Relaxed structures: Cu2HfS3

In Cu2HfS3, every Hf atom was replaced by Ti or Zr. Each began in the structure of Cu2HfS3, and the atoms and the lattice relaxed within its symmetry.

Cu2HfS3 (C2/m), relaxed in PBEsol:
{"group": "C2/m", "cell": {"a": 18.117, "b": 3.681, "c": 6.444, "beta": 95.27}, "sites": [["Cu", "4i", 0.0422, 0, 0.1721], ["Cu", "4i", 0.2044, 0.5, 0.4564], ["Hf", "4i", 0.149, 0.5, 0.0402], ["S", "4i", 0.0826, 0.5, 0.3528], ["S", "4i", 0.0856, 0, 0.8369], ["S", "4i", 0.2429, 0, 0.2168]]}

Cu2HfS3 (C2/m), relaxed in r2SCAN:
{"group": "C2/m", "cell": {"a": 18.285, "b": 3.725, "c": 6.591, "beta": 95.82}, "sites": [["Cu", "4i", 0.0416, 0, 0.1734], ["Cu", "4i", 0.2027, 0.5, 0.469], ["Hf", "4i", 0.1501, 0.5, 0.0452], ["S", "4i", 0.0836, 0.5, 0.3475], ["S", "4i", 0.0866, 0, 0.8468], ["S", "4i", 0.2435, 0, 0.2141]]}

Cu2TiS3 (C2/m), relaxed in PBEsol:
{"group": "C2/m", "cell": {"a": 17.649, "b": 3.565, "c": 6.273, "beta": 92.84}, "sites": [["Cu", "4i", 0.0389, 0, 0.1755], ["Cu", "4i", 0.2053, 0.5, 0.4495], ["S", "4i", 0.081, 0.5, 0.3598], ["S", "4i", 0.0916, 0, 0.8466], ["S", "4i", 0.2422, 0, 0.2119], ["Ti", "4i", 0.1479, 0.5, 0.0515]]}

Cu2TiS3 (C2/m), relaxed in r2SCAN:
{"group": "C2/m", "cell": {"a": 17.866, "b": 3.606, "c": 6.39, "beta": 93.38}, "sites": [["Cu", "4i", 0.0383, 0, 0.1761], ["Cu", "4i", 0.2048, 0.5, 0.4547], ["S", "4i", 0.0821, 0.5, 0.3537], ["S", "4i", 0.0918, 0, 0.8542], ["S", "4i", 0.2423, 0, 0.2132], ["Ti", "4i", 0.1487, 0.5, 0.0542]]}

Cu2TiS3 (C2/m), held on the lattice of Cu2HfS3, relaxed in HSE06:
{"group": "C2/m", "cell": {"a": 18.34, "b": 3.747, "c": 6.741, "beta": 95.67}, "sites": [["Cu", "4i", 0.0394, 0, 0.1719], ["Cu", "4i", 0.202, 0.5, 0.4818], ["S", "4i", 0.086, 0.5, 0.3361], ["S", "4i", 0.0941, 0, 0.876], ["S", "4i", 0.2418, 0, 0.2049], ["Ti", "4i", 0.1507, 0.5, 0.0662]]}

Cu2TiS3 (C2/m), held on the lattice of Cu2HfS3, relaxed in PBEsol:
{"group": "C2/m", "cell": {"a": 18.117, "b": 3.681, "c": 6.444, "beta": 95.26}, "sites": [["Cu", "4i", 0.0418, 0, 0.1717], ["Cu", "4i", 0.2084, 0.5, 0.4419], ["S", "4i", 0.0855, 0.5, 0.3443], ["S", "4i", 0.0893, 0, 0.8538], ["S", "4i", 0.2432, 0, 0.2132], ["Ti", "4i", 0.1476, 0.5, 0.0474]]}

Cu2TiS3 (C2/m), held on the lattice of Cu2HfS3, relaxed in r2SCAN:
{"group": "C2/m", "cell": {"a": 18.285, "b": 3.725, "c": 6.59, "beta": 95.81}, "sites": [["Cu", "4i", 0.0407, 0, 0.1725], ["Cu", "4i", 0.2063, 0.5, 0.4553], ["S", "4i", 0.0856, 0.5, 0.34], ["S", "4i", 0.0904, 0, 0.8638], ["S", "4i", 0.243, 0, 0.2136], ["Ti", "4i", 0.1489, 0.5, 0.0548]]}
